Relaxed structures: KPrS2

In KPrS2, every K atom was replaced by Li or Tl. Each began in the structure of KPrS2, and the atoms and the lattice relaxed within its symmetry.

TlPrS2 (R-3m), held on the lattice of KPrS2, spin-polarized, relaxed in PBEsol (VASP):
{"group": "R-3m", "cell": {"a": 4.124, "c": 21.735}, "sites": [["Pr", "3b", 0, 0, 0.5], ["S", "6c", 0, 0, 0.2347], ["Tl", "3a", 0, 0, 0]]}
